Relaxed structures: RhPtAg

The amount of Ni in RhPtAg was varied, by putting it in place of one Pt atom in cells of 24 and 12 atoms. In each cell the atoms and the lattice relaxed.

RhPtAg (P4/nmm), relaxed in PBEsol:
{"group": "P4/nmm", "origin": 2, "cell": {"a": 2.741, "c": 11.949}, "sites": [["Ag", "2c", 0.25, 0.25, 0.5895], ["Pt", "2c", 0.25, 0.25, 0.2343], ["Rh", "2c", 0.25, 0.25, 0.9252]]}

RhPtAg (P4/nmm), relaxed in HSE06:
{"group": "P4/nmm", "origin": 2, "cell": {"a": 2.748, "c": 12.116}, "sites": [["Ag", "2c", 0.25, 0.25, 0.5917], ["Pt", "2c", 0.25, 0.25, 0.2312], ["Rh", "2c", 0.25, 0.25, 0.9271]]}

RhPtAg (P4/nmm), relaxed in HSEsol:
{"group": "P4/nmm", "origin": 2, "cell": {"a": 2.723, "c": 11.974}, "sites": [["Ag", "2c", 0.25, 0.25, 0.5907], ["Pt", "2c", 0.25, 0.25, 0.2325], ["Rh", "2c", 0.25, 0.25, 0.9266]]}

Ni substituting for Pt in RhPtAg (P4/nmm), 12.5% Ni, relaxed in r2SCAN:
{"group": "I4mm", "cell": {"a": 5.496, "c": 24.073}, "sites": [["Ag", "2a", 0, 0, 0.2054], ["Ag", "2a", 0, 0, 0.7053], ["Ag", "4b", 0, 0.5, 0.2056], ["Ag", "8c", 0.248, 0.248, 0.2965], ["Ni", "2a", 0, 0, 0.3861], ["Pt", "2a", 0, 0, 0.883], ["Pt", "4b", 0, 0.5, 0.3831], ["Pt", "8c", 0.2498, 0.2498, 0.1164], ["Rh", "2a", 0, 0, 0.0365], ["Rh", "2a", 0, 0, 0.5365], ["Rh", "4b", 0, 0.5, 0.0363], ["Rh", "8c", 0.2475, 0.2475, 0.4614]]}

Ni substituting for Pt in RhPtAg (P4/nmm), 12.5% Ni, relaxed in PBEsol:
{"group": "I4mm", "cell": {"a": 5.46, "c": 23.83}, "sites": [["Ag", "2a", 0, 0, 0.2057], ["Ag", "2a", 0, 0, 0.7057], ["Ag", "4b", 0, 0.5, 0.2059], ["Ag", "8c", 0.248, 0.248, 0.2961], ["Ni", "2a", 0, 0, 0.3852], ["Pt", "2a", 0, 0, 0.8824], ["Pt", "4b", 0, 0.5, 0.3825], ["Pt", "8c", 0.2498, 0.2498, 0.117], ["Rh", "2a", 0, 0, 0.0367], ["Rh", "2a", 0, 0, 0.5369], ["Rh", "4b", 0, 0.5, 0.0367], ["Rh", "8c", 0.2476, 0.2476, 0.4611]]}

Ni substituting for Pt in RhPtAg (P4/nmm), 12.5% Ni, relaxed in HSE06:
{"group": "I4mm", "cell": {"a": 5.486, "c": 24.086}, "sites": [["Ag", "2a", 0, 0, 0.2047], ["Ag", "2a", 0, 0, 0.7044], ["Ag", "4b", 0, 0.5, 0.2048], ["Ag", "8c", 0.2485, 0.2485, 0.2972], ["Ni", "2a", 0, 0, 0.3851], ["Pt", "2a", 0, 0, 0.8844], ["Pt", "4b", 0, 0.5, 0.3843], ["Pt", "8c", 0.2499, 0.2499, 0.1155], ["Rh", "2a", 0, 0, 0.0364], ["Rh", "2a", 0, 0, 0.5355], ["Rh", "4b", 0, 0.5, 0.0358], ["Rh", "8c", 0.2478, 0.2478, 0.4623]]}

Ni substituting for Pt in RhPtAg (P4/nmm), 12.5% Ni, relaxed in HSEsol:
{"group": "I4mm", "cell": {"a": 5.434, "c": 23.801}, "sites": [["Ag", "2a", 0, 0, 0.2052], ["Ag", "2a", 0, 0, 0.7051], ["Ag", "4b", 0, 0.5, 0.2054], ["Ag", "8c", 0.2483, 0.2483, 0.2967], ["Ni", "2a", 0, 0, 0.3846], ["Pt", "2a", 0, 0, 0.8836], ["Pt", "4b", 0, 0.5, 0.3836], ["Pt", "8c", 0.2499, 0.2499, 0.1162], ["Rh", "2a", 0, 0, 0.0365], ["Rh", "2a", 0, 0, 0.5358], ["Rh", "4b", 0, 0.5, 0.0361], ["Rh", "8c", 0.2477, 0.2477, 0.4619]]}

Ni substituting for Pt in RhPtAg (P4/nmm), 25% Ni, relaxed in r2SCAN:
12
Lattice="-2.7373 2.7373 0 -2.7373 -2.7373 0 2.7373 0 11.9842" pbc="T T T"
Rh -4.106 0 0.847
Rh -1.369 0 0.853
Pt -2.737 -1.369 2.787
Pt -2.737 1.369 2.787
Ag -4.106 0 4.937
Ag -1.369 0 4.946
Ag 0 -1.369 7.146
Ag 0 1.369 7.146
Pt -1.369 0 9.175
Ni 1.369 0 9.236
Rh 0 -1.369 11.023
Rh 0 1.369 11.023

Ni substituting for Pt in RhPtAg (P4/nmm), 25% Ni, relaxed in PBEsol:
12
Lattice="-2.7211 2.7211 0 -2.7211 -2.7211 0 2.7211 0 11.8504" pbc="T T T"
Rh -4.082 0 0.848
Rh -1.361 0 0.851
Pt -2.721 -1.361 2.771
Pt -2.721 1.361 2.771
Ag -4.082 0 4.892
Ag -1.361 0 4.899
Ag 0 -1.361 7.055
Ag 0 1.361 7.055
Pt -1.361 0 9.059
Ni 1.361 0 9.111
Rh 0 -1.361 10.894
Rh 0 1.361 10.894

Ni substituting for Pt in RhPtAg (P4/nmm), 25% Ni, relaxed in HSE06:
12
Lattice="-2.7258 2.7258 0 -2.7258 -2.7258 0 2.7258 0 12.061" pbc="T T T"
Rh -4.089 0 0.847
Rh -1.363 0 0.853
Pt -2.726 -1.363 2.786
Pt -2.726 1.363 2.786
Ag -4.089 0 4.947
Ag -1.363 0 4.958
Ag 0 -1.363 7.201
Ag 0 1.363 7.201
Pt -1.363 0 9.263
Ni 1.363 0 9.282
Rh 0 -1.363 11.121
Rh 0 1.363 11.121

Ni substituting for Pt in RhPtAg (P4/nmm), 25% Ni, relaxed in HSEsol:
12
Lattice="-2.7014 2.7014 0 -2.7014 -2.7014 0 2.7014 0 11.9004" pbc="T T T"
Rh -4.052 0 0.839
Rh -1.351 0 0.844
Pt -2.701 -1.351 2.764
Pt -2.701 1.351 2.764
Ag -4.052 0 4.897
Ag -1.351 0 4.906
Ag 0 -1.351 7.096
Ag 0 1.351 7.096
Pt -1.351 0 9.123
Ni 1.351 0 9.147
Rh 0 -1.351 10.964
Rh 0 1.351 10.964
